Relaxed structures: ZrCd2

In ZrCd2, one Cd atom in 16 was replaced by Ag or Au. All runs used one cell of 24 atoms, in which the atoms and the lattice relaxed.

ZrCd2 (Fd-3m), relaxed in PBE (GPAW):
{"group": "Fd-3m", "origin": 2, "cell": {"a": 8.002}, "sites": [["Cd", "16d", 0, 0, 0.5], ["Zr", "8a", 0.125, 0.125, 0.125]]}

Ag substituting for Cd in ZrCd2 (Fd-3m), 1 in 16, relaxed in PBE (GPAW):
{"group": "R-3m", "cell": {"a": 11.317, "c": 13.787}, "sites": [["Ag", "3b", 0, 0, 0.5], ["Cd", "9d", 0, 0.5, 0.5], ["Cd", "18f", 0, 0.2503, 0], ["Cd", "18h", 0.0831, 0.1662, 0.6641], ["Zr", "6c", 0, 0, 0.1247], ["Zr", "18h", 0.0003, 0.5001, 0.1244]]}

Au substituting for Cd in ZrCd2 (Fd-3m), 1 in 16, relaxed in PBE (GPAW):
{"group": "R-3m", "cell": {"a": 11.296, "c": 13.825}, "sites": [["Au", "3b", 0, 0, 0.5], ["Cd", "9d", 0, 0.5, 0.5], ["Cd", "18f", 0, 0.2504, 0], ["Cd", "18h", 0.0831, 0.1661, 0.666], ["Zr", "6c", 0, 0, 0.1246], ["Zr", "18h", 0.0042, 0.5021, 0.1252]]}
